Relaxed structures: LiBaSb

In LiBaSb, every Sb atom was replaced by P, As or Bi. Each began in the structure of LiBaSb, and the atoms and the lattice relaxed within its symmetry.

LiBaSb (P63/mmc), relaxed in r2SCAN (VASP):
{"group": "P6_3/mmc", "cell": {"a": 4.923, "c": 9.187}, "sites": [["Ba", "2a", 0, 0, 0], ["Li", "2c", "1/3", "2/3", 0.25], ["Sb", "2d", "1/3", "2/3", 0.75]]}

LiBaP (P63/mmc), relaxed in r2SCAN (VASP):
{"group": "P6_3/mmc", "cell": {"a": 4.509, "c": 8.722}, "sites": [["Ba", "2a", 0, 0, 0], ["Li", "2c", "1/3", "2/3", 0.25], ["P", "2d", "1/3", "2/3", 0.75]]}

LiBaAs (P63/mmc), relaxed in r2SCAN (VASP):
{"group": "P6_3/mmc", "cell": {"a": 4.621, "c": 8.852}, "sites": [["As", "2d", "1/3", "2/3", 0.75], ["Ba", "2a", 0, 0, 0], ["Li", "2c", "1/3", "2/3", 0.25]]}

LiBaBi (P63/mmc), relaxed in r2SCAN (VASP):
{"group": "P6_3/mmc", "cell": {"a": 5.007, "c": 9.258}, "sites": [["Ba", "2a", 0, 0, 0], ["Bi", "2d", "1/3", "2/3", 0.75], ["Li", "2c", "1/3", "2/3", 0.25]]}

LiBaBi (P63/mmc), held on the lattice of LiBaSb, relaxed in r2SCAN (VASP):
{"group": "P6_3/mmc", "cell": {"a": 4.923, "c": 9.187}, "sites": [["Ba", "2a", 0, 0, 0], ["Bi", "2d", "1/3", "2/3", 0.75], ["Li", "2c", "1/3", "2/3", 0.25]]}
